Relaxed structures: MnAlF5

In MnAlF5, one Al atom in 6 was replaced by Si, Ga or Ge. All runs used one cell of 42 atoms, in which the atoms and the lattice relaxed.

MnAlF5 (Cmcm), spin-polarized, relaxed in r2SCAN:
{"group": "Cmcm", "cell": {"a": 3.588, "b": 9.879, "c": 9.504}, "sites": [["Al", "4c", 0, 0.2948, 0.25], ["F", "4c", 0, 0.1931, 0.75], ["F", "8f", 0, 0.1702, 0.1163], ["F", "8f", 0, 0.4275, 0.1152], ["Mn", "4a", 0, 0, 0]]}

MnAlF5 (Cmcm), spin-polarized, relaxed in PBEsol:
{"group": "Cmcm", "cell": {"a": 3.599, "b": 9.873, "c": 9.528}, "sites": [["Al", "4c", 0, 0.2937, 0.25], ["F", "4c", 0, 0.1946, 0.75], ["F", "8f", 0, 0.1679, 0.1164], ["F", "8f", 0, 0.4264, 0.1145], ["Mn", "4a", 0, 0, 0]]}

MnAlF5 (Cmcm), spin-polarized, relaxed in r2SCAN+rVV10:
{"group": "Cmcm", "cell": {"a": 3.581, "b": 9.845, "c": 9.452}, "sites": [["Al", "4c", 0, 0.2957, 0.25], ["F", "4c", 0, 0.1922, 0.75], ["F", "8f", 0, 0.1713, 0.1154], ["F", "8f", 0, 0.429, 0.1152], ["Mn", "4a", 0, 0, 0]]}

MnAlF5 (Cmcm), spin-polarized, relaxed in HSE06:
{"group": "Cmcm", "cell": {"a": 3.596, "b": 9.914, "c": 9.589}, "sites": [["Al", "4c", 0, 0.2935, 0.25], ["F", "4c", 0, 0.1944, 0.75], ["F", "8f", 0, 0.1689, 0.118], ["F", "8f", 0, 0.4254, 0.1155], ["Mn", "4a", 0, 0, 0]]}

Si substituting for Al in MnAlF5 (Cmcm), 1 in 6, spin-polarized, relaxed in r2SCAN:
{"group": "Amm2", "cell": {"a": 9.487, "b": 10.784, "c": 9.919}, "sites": [["Al", "2b", 0.5, 0, 0.032], ["Al", "4d", 0, 0.1662, 0.1276], ["Al", "4e", 0.5, 0.1657, 0.5431], ["F", "2a", 0, 0, 0.1339], ["F", "2b", 0.5, 0, 0.5503], ["F", "4c", 0.125, 0, 0.5111], ["F", "4c", 0.1258, 0, 0.7511], ["F", "4c", 0.364, 0, 0.9], ["F", "4c", 0.3659, 0, 0.1553], ["F", "4d", 0, 0.1591, 0.6349], ["F", "4e", 0.5, 0.1676, 0.0173], ["F", "8f", 0.1327, 0.1676, 0.2595], ["F", "8f", 0.1332, 0.1707, 0.004], ["F", "8f", 0.3653, 0.1761, 0.6655], ["F", "8f", 0.3655, 0.1573, 0.411], ["Mn", "4c", 0.2502, 0, 0.3275], ["Mn", "8f", 0.2579, 0.1736, 0.8397], ["Si", "2a", 0, 0, 0.6296]]}

Si substituting for Al in MnAlF5 (Cmcm), 1 in 6, spin-polarized, relaxed in PBEsol:
{"group": "Amm2", "cell": {"a": 9.529, "b": 10.811, "c": 9.906}, "sites": [["Al", "2b", 0.5, 0, 0.0323], ["Al", "4d", 0, 0.1662, 0.1261], ["Al", "4e", 0.5, 0.1655, 0.5447], ["F", "2a", 0, 0, 0.1306], ["F", "2b", 0.5, 0, 0.5542], ["F", "4c", 0.1247, 0, 0.509], ["F", "4c", 0.126, 0, 0.7502], ["F", "4c", 0.3635, 0, 0.9006], ["F", "4c", 0.3664, 0, 0.157], ["F", "4d", 0, 0.1596, 0.6338], ["F", "4e", 0.5, 0.1679, 0.0174], ["F", "8f", 0.1331, 0.1664, 0.2583], ["F", "8f", 0.1331, 0.1712, 0.0014], ["F", "8f", 0.3651, 0.1562, 0.4124], ["F", "8f", 0.3656, 0.1771, 0.6683], ["Mn", "4c", 0.2503, 0, 0.327], ["Mn", "8f", 0.2584, 0.1747, 0.8403], ["Si", "2a", 0, 0, 0.6287]]}

Si substituting for Al in MnAlF5 (Cmcm), 1 in 6, spin-polarized, relaxed in r2SCAN+rVV10:
{"group": "Amm2", "cell": {"a": 9.426, "b": 10.76, "c": 9.884}, "sites": [["Al", "2b", 0.5, 0, 0.0306], ["Al", "4d", 0, 0.1664, 0.1285], ["Al", "4e", 0.5, 0.1657, 0.5424], ["F", "2a", 0, 0, 0.1348], ["F", "2b", 0.5, 0, 0.5523], ["F", "4c", 0.1259, 0, 0.512], ["F", "4c", 0.1264, 0, 0.7527], ["F", "4c", 0.3639, 0, 0.8978], ["F", "4c", 0.3648, 0, 0.1536], ["F", "4d", 0, 0.1592, 0.6359], ["F", "4e", 0.5, 0.1676, 0.0151], ["F", "8f", 0.1328, 0.1676, 0.2611], ["F", "8f", 0.1342, 0.1708, 0.0051], ["F", "8f", 0.3642, 0.1775, 0.6645], ["F", "8f", 0.3654, 0.1565, 0.4099], ["Mn", "4c", 0.2496, 0, 0.327], ["Mn", "8f", 0.258, 0.1735, 0.8398], ["Si", "2a", 0, 0, 0.6306]]}

Ga substituting for Al in MnAlF5 (Cmcm), 1 in 6, spin-polarized, relaxed in r2SCAN:
{"group": "Amm2", "cell": {"a": 9.526, "b": 10.836, "c": 9.907}, "sites": [["Al", "2b", 0.5, 0, 0.0356], ["Al", "4d", 0, 0.1645, 0.1278], ["Al", "4e", 0.5, 0.1667, 0.5392], ["F", "2a", 0, 0, 0.133], ["F", "2b", 0.5, 0, 0.5294], ["F", "4c", 0.1399, 0, 0.7672], ["F", "4c", 0.1401, 0, 0.5011], ["F", "4c", 0.3659, 0, 0.9046], ["F", "4c", 0.3673, 0, 0.1602], ["F", "4d", 0, 0.1719, 0.6476], ["F", "4e", 0.5, 0.1669, 0.0247], ["F", "8f", 0.1334, 0.1691, 0.0029], ["F", "8f", 0.1356, 0.1623, 0.2598], ["F", "8f", 0.3659, 0.1659, 0.4064], ["F", "8f", 0.3665, 0.1685, 0.6636], ["Ga", "2a", 0, 0, 0.6292], ["Mn", "4c", 0.2535, 0, 0.3304], ["Mn", "8f", 0.2509, 0.1685, 0.834]]}

Ga substituting for Al in MnAlF5 (Cmcm), 1 in 6, spin-polarized, relaxed in PBEsol:
{"group": "Amm2", "cell": {"a": 9.55, "b": 10.87, "c": 9.9}, "sites": [["Al", "2b", 0.5, 0, 0.0368], ["Al", "4d", 0, 0.1645, 0.1264], ["Al", "4e", 0.5, 0.1667, 0.5402], ["F", "2a", 0, 0, 0.1289], ["F", "2b", 0.5, 0, 0.5309], ["F", "4c", 0.1399, 0, 0.4993], ["F", "4c", 0.141, 0, 0.7667], ["F", "4c", 0.3652, 0, 0.9058], ["F", "4c", 0.3674, 0, 0.1627], ["F", "4d", 0, 0.1721, 0.648], ["F", "4e", 0.5, 0.1669, 0.0263], ["F", "8f", 0.1333, 0.1703, 0.0002], ["F", "8f", 0.1363, 0.1613, 0.2583], ["F", "8f", 0.3652, 0.166, 0.4074], ["F", "8f", 0.3666, 0.1684, 0.6659], ["Ga", "2a", 0, 0, 0.6288], ["Mn", "4c", 0.2532, 0, 0.3305], ["Mn", "8f", 0.251, 0.1685, 0.834]]}

Ga substituting for Al in MnAlF5 (Cmcm), 1 in 6, spin-polarized, relaxed in r2SCAN+rVV10:
{"group": "Amm2", "cell": {"a": 9.472, "b": 10.813, "c": 9.873}, "sites": [["Al", "2b", 0.5, 0, 0.0345], ["Al", "4d", 0, 0.1645, 0.1286], ["Al", "4e", 0.5, 0.1668, 0.5384], ["F", "2a", 0, 0, 0.1326], ["F", "2b", 0.5, 0, 0.5287], ["F", "4c", 0.1396, 0, 0.769], ["F", "4c", 0.1412, 0, 0.5025], ["F", "4c", 0.3659, 0, 0.903], ["F", "4c", 0.3663, 0, 0.159], ["F", "4d", 0, 0.1718, 0.6494], ["F", "4e", 0.5, 0.1669, 0.0237], ["F", "8f", 0.1343, 0.1699, 0.0039], ["F", "8f", 0.1356, 0.1619, 0.2612], ["F", "8f", 0.3656, 0.1686, 0.6626], ["F", "8f", 0.3659, 0.1659, 0.4049], ["Ga", "2a", 0, 0, 0.6301], ["Mn", "4c", 0.2538, 0, 0.3306], ["Mn", "8f", 0.2507, 0.1685, 0.8339]]}

Ga substituting for Al in MnAlF5 (Cmcm), 1 in 6, spin-polarized, relaxed in HSE06:
{"group": "Amm2", "cell": {"a": 9.614, "b": 10.861, "c": 9.945}, "sites": [["Al", "2b", 0.5, 0, 0.0373], ["Al", "4d", 0, 0.1645, 0.1264], ["Al", "4e", 0.5, 0.1667, 0.5405], ["F", "2a", 0, 0, 0.1327], ["F", "2b", 0.5, 0, 0.53], ["F", "4c", 0.1382, 0, 0.4994], ["F", "4c", 0.1401, 0, 0.7648], ["F", "4c", 0.3663, 0, 0.9071], ["F", "4c", 0.369, 0, 0.1619], ["F", "4d", 0, 0.172, 0.6456], ["F", "4e", 0.5, 0.1669, 0.0265], ["F", "8f", 0.1317, 0.1686, 0.0015], ["F", "8f", 0.1353, 0.1625, 0.2577], ["F", "8f", 0.3662, 0.1662, 0.4085], ["F", "8f", 0.3682, 0.1681, 0.6649], ["Ga", "2a", 0, 0, 0.6279], ["Mn", "4c", 0.253, 0, 0.3302], ["Mn", "8f", 0.2512, 0.1683, 0.8343]]}

Ge substituting for Al in MnAlF5 (Cmcm), 1 in 6, spin-polarized, relaxed in r2SCAN (doubtful: two programs disagree under PBEsol):
{"group": "Amm2", "cell": {"a": 9.576, "b": 10.89, "c": 9.919}, "sites": [["Al", "2b", 0.5, 0, 0.0327], ["Al", "4d", 0, 0.1625, 0.1262], ["Al", "4e", 0.5, 0.1671, 0.5393], ["F", "2a", 0, 0, 0.1114], ["F", "2b", 0.5, 0, 0.5285], ["F", "4c", 0.1428, 0, 0.776], ["F", "4c", 0.1515, 0, 0.504], ["F", "4c", 0.3666, 0, 0.9035], ["F", "4c", 0.3686, 0, 0.1575], ["F", "4d", 0, 0.1766, 0.6664], ["F", "4e", 0.5, 0.167, 0.0243], ["F", "8f", 0.1323, 0.1798, 0.0016], ["F", "8f", 0.1359, 0.1529, 0.2566], ["F", "8f", 0.367, 0.1688, 0.6637], ["F", "8f", 0.367, 0.167, 0.4058], ["Ge", "2a", 0, 0, 0.6295], ["Mn", "4c", 0.2593, 0, 0.3286], ["Mn", "8f", 0.2507, 0.1704, 0.8339]]}

Ge substituting for Al in MnAlF5 (Cmcm), 1 in 6, spin-polarized, relaxed in PBEsol (doubtful: two programs disagree under PBEsol):
{"group": "Amm2", "cell": {"a": 9.637, "b": 10.885, "c": 9.868}, "sites": [["Al", "2b", 0.5, 0, 0.0331], ["Al", "4d", 0, 0.1612, 0.125], ["Al", "4e", 0.5, 0.1673, 0.5411], ["F", "2a", 0, 0, 0.0913], ["F", "2b", 0.5, 0, 0.5325], ["F", "4c", 0.1465, 0, 0.7785], ["F", "4c", 0.1618, 0, 0.4927], ["F", "4c", 0.366, 0, 0.9055], ["F", "4c", 0.3703, 0, 0.1613], ["F", "4d", 0, 0.1828, 0.6842], ["F", "4e", 0.5, 0.1673, 0.0255], ["F", "8f", 0.1317, 0.1883, 0.9994], ["F", "8f", 0.1381, 0.1417, 0.2529], ["F", "8f", 0.3671, 0.1699, 0.6671], ["F", "8f", 0.3673, 0.1653, 0.4055], ["Ge", "2a", 0, 0, 0.6255], ["Mn", "4c", 0.2645, 0, 0.3298], ["Mn", "8f", 0.2466, 0.169, 0.8327]]}

Ge substituting for Al in MnAlF5 (Cmcm), 1 in 6, spin-polarized, relaxed in r2SCAN+rVV10:
{"group": "Amm2", "cell": {"a": 9.532, "b": 10.857, "c": 9.817}, "sites": [["Al", "2b", 0.5, 0, 0.0306], ["Al", "4d", 0, 0.1627, 0.1272], ["Al", "4e", 0.5, 0.1676, 0.5372], ["F", "2a", 0, 0, 0.1062], ["F", "2b", 0.5, 0, 0.5244], ["F", "4c", 0.1364, 0, 0.778], ["F", "4c", 0.1671, 0, 0.5147], ["F", "4c", 0.3658, 0, 0.8996], ["F", "4c", 0.3672, 0, 0.1556], ["F", "4d", 0, 0.1759, 0.6726], ["F", "4e", 0.5, 0.1665, 0.0229], ["F", "8f", 0.1329, 0.1834, 0.0026], ["F", "8f", 0.1352, 0.1509, 0.2588], ["F", "8f", 0.3663, 0.1686, 0.6621], ["F", "8f", 0.3676, 0.1686, 0.4023], ["Ge", "2a", 0, 0, 0.6294], ["Mn", "4c", 0.2612, 0, 0.3307], ["Mn", "8f", 0.2492, 0.1707, 0.8324]]}
